Crystal record: In2SiO (R-3m)

This crystal was derived from Al2CO (R-3m) by replacing Al by In, then replacing C by Si.

The geometry is from r2SCAN (500 eV cutoff) under symmetry constraints. Values from the hybrid HSE06 and PBEsol follow a separate relaxation.

Computing times, on virtual CPUs of a shared AMD EPYC server
Method | k-points | One run
r2SCAN | 10×10×10 | 98 s on 1 CPU
PBEsol | 10×10×10 | 57 s on 1 CPU
r2SCAN (second run) | 10×10×10 | 52 s on 1 CPU
HSE06 | 8×8×8 | 54 s on 8 CPUs
One run is the wall time to compute the 8-atom cell from scratch, at fixed geometry with those k-points, plus any analysis of its bands, orbitals and charges, which differs between methods.

HSE06 tends to make a metal's bands too wide and its moments too large, so a GGA is often nearer to measurement. The density of states is a broadened average over interpolated bands, and can be 20% or more from the value at the Fermi level itself.

Property | r2SCAN | HSE06 | PBEsol
Formation energy (eV/atom) | −0.386 | −0.254 | −0.357
Volume per atom (Å³) | 19.09 | 19.03 | 18.78
Bulk modulus (GPa) | n/a | 80 | 77
Density of states at E_F (states/eV per atom) | 0.29 | 0.24 | 0.30
Highest phonon at Γ (cm⁻¹) | 495 | 515 | 484

It has no band gap in r2SCAN, and the states at the Fermi level are mainly In p, Si p and In s. It has none in HSE06 either. With 14×14×14 k-points in place of 10×10×10, r2SCAN gives a density of states at E_F of 0.32 states/eV per atom. The machine-learned potential MACE-MPA-0 has no result, as it relaxes the crystal to another structure.

At 0 K, r2SCAN finds no imaginary vibration at the zone centre.

Trigonal, R-3m (No. 166, hexagonal axes), with a = 3.692 Å, c = 38.820 Å
Si 6c (0, 0, 0.1205)
O 6c (0, 0, 0.3089)
In 3a (0, 0, 0), 3b (0, 0, 1/2), 6c (0, 0, 0.2539)